Relaxed structures: BaSrTi2O6

In BaSrTi2O6, every Ba atom was replaced by Mg, Ca or Pb. Each began in the structure of BaSrTi2O6, and the atoms and the lattice relaxed within its symmetry.

BaSrTi2O6 (Fm-3m), unstable to distortion according to a learned potential, relaxed in RPBE (VASP):
{"group": "Fm-3m", "cell": {"a": 8.042}, "sites": [["Ba", "4a", 0, 0, 0], ["O", "24d", 0, 0.25, 0.25], ["Sr", "4b", 0, 0, 0.5], ["Ti", "8c", 0.25, 0.25, 0.25]]}

BaSrTi2O6 (Fm-3m), unstable to distortion according to a learned potential, relaxed in r2SCAN+rVV10 (VASP):
{"group": "Fm-3m", "cell": {"a": 7.895}, "sites": [["Ba", "4b", 0, 0, 0.5], ["O", "24d", 0, 0.25, 0.25], ["Sr", "4a", 0, 0, 0], ["Ti", "8c", 0.25, 0.25, 0.25]]}

SrMgTi2O6 (Fm-3m), unstable to distortion according to a learned potential, relaxed in RPBE (VASP):
{"group": "Fm-3m", "cell": {"a": 7.851}, "sites": [["Mg", "4b", 0, 0, 0.5], ["O", "24d", 0, 0.25, 0.25], ["Sr", "4a", 0, 0, 0], ["Ti", "8c", 0.25, 0.25, 0.25]]}

SrCaTi2O6 (Fm-3m), unstable to distortion according to a learned potential, relaxed in RPBE (VASP):
{"group": "Fm-3m", "cell": {"a": 7.901}, "sites": [["Ca", "4b", 0, 0, 0.5], ["O", "24d", 0, 0.25, 0.25], ["Sr", "4a", 0, 0, 0], ["Ti", "8c", 0.25, 0.25, 0.25]]}

SrPbTi2O6 (Fm-3m), unstable to distortion according to a learned potential, relaxed in PBEsol (GPAW):
{"group": "Fm-3m", "cell": {"a": 7.823}, "sites": [["O", "24d", 0, 0.25, 0.25], ["Pb", "4a", 0, 0, 0], ["Sr", "4b", 0, 0, 0.5], ["Ti", "8c", 0.25, 0.25, 0.25]]}

SrPbTi2O6 (Fm-3m), unstable to distortion according to a learned potential, relaxed in RPBE (VASP):
{"group": "Fm-3m", "cell": {"a": 7.974}, "sites": [["O", "24d", 0, 0.25, 0.25], ["Pb", "4a", 0, 0, 0], ["Sr", "4b", 0, 0, 0.5], ["Ti", "8c", 0.25, 0.25, 0.25]]}

SrPbTi2O6 (Fm-3m), unstable to distortion according to a learned potential, relaxed in r2SCAN+rVV10 (VASP):
{"group": "Fm-3m", "cell": {"a": 7.835}, "sites": [["O", "24d", 0, 0.25, 0.25], ["Pb", "4b", 0, 0, 0.5], ["Sr", "4a", 0, 0, 0], ["Ti", "8c", 0.25, 0.25, 0.25]]}

SrPbTi2O6 (Fm-3m), held on the lattice of BaSrTi2O6, relaxed in PBEsol (GPAW):
{"group": "Fm-3m", "cell": {"a": 7.885}, "sites": [["O", "24d", 0, 0.25, 0.25], ["Pb", "4a", 0, 0, 0], ["Sr", "4b", 0, 0, 0.5], ["Ti", "8c", 0.25, 0.25, 0.25]]}

SrPbTi2O6 (Fm-3m), held on the lattice of BaSrTi2O6, relaxed in RPBE (VASP):
{"group": "Fm-3m", "cell": {"a": 8.042}, "sites": [["O", "24d", 0, 0.25, 0.25], ["Pb", "4a", 0, 0, 0], ["Sr", "4b", 0, 0, 0.5], ["Ti", "8c", 0.25, 0.25, 0.25]]}
